Relaxed structures: Cu2InAlO4

One point defect at a time was put into Cu2InAlO4: Al-on-In antisite; Cu-on-In antisite. The perfect cell has 32 atoms. Its lattice was held, and the atoms relaxed.

A neutral Al-on-In antisite in Cu2InAlO4 (P-3m1), 32-atom cell, relaxed in PBE (Quantum ESPRESSO):
{"group": "P-3m1", "cell": {"a": 6.21, "c": 11.649}, "sites": [["Al", "1a", 0, 0, 0], ["Al", "1b", 0, 0, 0.5], ["Al", "3f", 0, 0.5, 0.5], ["Cu", "2d", "1/3", "2/3", 0.2614], ["Cu", "6i", 0.1559, 0.3118, 0.7433], ["In", "3e", 0, 0.5, 0], ["O", "2d", "1/3", "2/3", 0.1011], ["O", "2d", "1/3", "2/3", 0.4226], ["O", "6i", 0.151, 0.3019, 0.9059], ["O", "6i", 0.166, 0.3321, 0.5805]]}

A neutral Cu-on-In antisite in Cu2InAlO4 (P-3m1), 32-atom cell, spin-polarized, relaxed in PBE (Quantum ESPRESSO):
{"group": "P-3m1", "cell": {"a": 6.21, "c": 11.649}, "sites": [["Al", "1b", 0, 0, 0.5], ["Al", "3f", 0, 0.5, 0.5], ["Cu", "1a", 0, 0, 0], ["Cu", "2d", "1/3", "2/3", 0.2612], ["Cu", "6i", 0.1639, 0.3279, 0.742], ["In", "3e", 0, 0.5, 0], ["O", "2d", "1/3", "2/3", 0.1024], ["O", "2d", "1/3", "2/3", 0.4223], ["O", "6i", 0.1605, 0.321, 0.9005], ["O", "6i", 0.1664, 0.3327, 0.5797]]}
